Relaxed structures: Ta8CoSi3

In Ta8CoSi3, every Co atom was replaced by C, Ni or Ge. Each began in the structure of Ta8CoSi3, and the atoms and the lattice relaxed within its symmetry.

Ta8CoSi3 (P422), relaxed in LDA (GPAW):
{"group": "P422", "cell": {"a": 6.11, "c": 4.936}, "sites": [["Co", "1a", 0, 0, 0], ["Si", "1b", 0, 0, 0.5], ["Si", "1c", 0.5, 0.5, 0], ["Si", "1d", 0.5, 0.5, 0.5], ["Ta", "8p", 0.1553, 0.3353, 0.2454]]}

Ta8CoSi3 (P422), relaxed in OFR2 (VASP):
{"group": "P422", "cell": {"a": 6.162, "c": 4.968}, "sites": [["Co", "1a", 0, 0, 0], ["Si", "1b", 0, 0, 0.5], ["Si", "1c", 0.5, 0.5, 0], ["Si", "1d", 0.5, 0.5, 0.5], ["Ta", "8p", 0.1556, 0.3349, 0.2458]]}

Ta8Si3C (P422), relaxed in r2SCAN (our DFT code):
{"group": "P422", "cell": {"a": 6.023, "c": 5.047}, "sites": [["C", "1a", 0, 0, 0], ["Si", "1b", 0, 0, 0.5], ["Si", "1c", 0.5, 0.5, 0], ["Si", "1d", 0.5, 0.5, 0.5], ["Ta", "8p", 0.1555, 0.3263, 0.2429]]}

Ta8Si3C (P422), relaxed in PBEsol (our DFT code):
{"group": "P422", "cell": {"a": 5.99, "c": 5.035}, "sites": [["C", "1a", 0, 0, 0], ["Si", "1b", 0, 0, 0.5], ["Si", "1c", 0.5, 0.5, 0], ["Si", "1d", 0.5, 0.5, 0.5], ["Ta", "8p", 0.1546, 0.3261, 0.2421]]}

Ta8Si3C (P422), relaxed in HSE06 (our DFT code):
{"group": "P422", "cell": {"a": 6.019, "c": 5.043}, "sites": [["C", "1a", 0, 0, 0], ["Si", "1b", 0, 0, 0.5], ["Si", "1c", 0.5, 0.5, 0], ["Si", "1d", 0.5, 0.5, 0.5], ["Ta", "8p", 0.1557, 0.3255, 0.2429]]}

Ta8NiSi3 (P422), relaxed in PBEsol (our DFT code):
{"group": "P422", "cell": {"a": 6.155, "c": 4.968}, "sites": [["Ni", "1a", 0, 0, 0], ["Si", "1b", 0, 0, 0.5], ["Si", "1c", 0.5, 0.5, 0], ["Si", "1d", 0.5, 0.5, 0.5], ["Ta", "8p", 0.1576, 0.3373, 0.2471]]}

Ta8NiSi3 (P422), relaxed in HSE06 (our DFT code):
{"group": "P422", "cell": {"a": 6.188, "c": 4.975}, "sites": [["Ni", "1a", 0, 0, 0], ["Si", "1b", 0, 0, 0.5], ["Si", "1c", 0.5, 0.5, 0], ["Si", "1d", 0.5, 0.5, 0.5], ["Ta", "8p", 0.1579, 0.3365, 0.2472]]}

Ta8Si3Ge (P422), relaxed in PBEsol (our DFT code):
{"group": "P422", "cell": {"a": 6.142, "c": 5.087}, "sites": [["Ge", "1a", 0, 0, 0], ["Si", "1b", 0, 0, 0.5], ["Si", "1c", 0.5, 0.5, 0], ["Si", "1d", 0.5, 0.5, 0.5], ["Ta", "8p", 0.1656, 0.34, 0.2528]]}

Ta8Si3Ge (P422), relaxed in LDA (GPAW):
{"group": "P422", "cell": {"a": 6.098, "c": 5.059}, "sites": [["Ge", "1a", 0, 0, 0], ["Si", "1b", 0, 0, 0.5], ["Si", "1c", 0.5, 0.5, 0], ["Si", "1d", 0.5, 0.5, 0.5], ["Ta", "8p", 0.1653, 0.3403, 0.2527]]}

Ta8Si3Ge (P422), relaxed in OFR2 (VASP):
{"group": "P422", "cell": {"a": 6.151, "c": 5.085}, "sites": [["Ge", "1a", 0, 0, 0], ["Si", "1b", 0, 0, 0.5], ["Si", "1c", 0.5, 0.5, 0], ["Si", "1d", 0.5, 0.5, 0.5], ["Ta", "8p", 0.1659, 0.34, 0.2528]]}

Ta8Si3Ge (P422), relaxed in HSE06 (our DFT code):
{"group": "P422", "cell": {"a": 6.173, "c": 5.094}, "sites": [["Ge", "1a", 0, 0, 0], ["Si", "1b", 0, 0, 0.5], ["Si", "1c", 0.5, 0.5, 0], ["Si", "1d", 0.5, 0.5, 0.5], ["Ta", "8p", 0.167, 0.339, 0.2528]]}
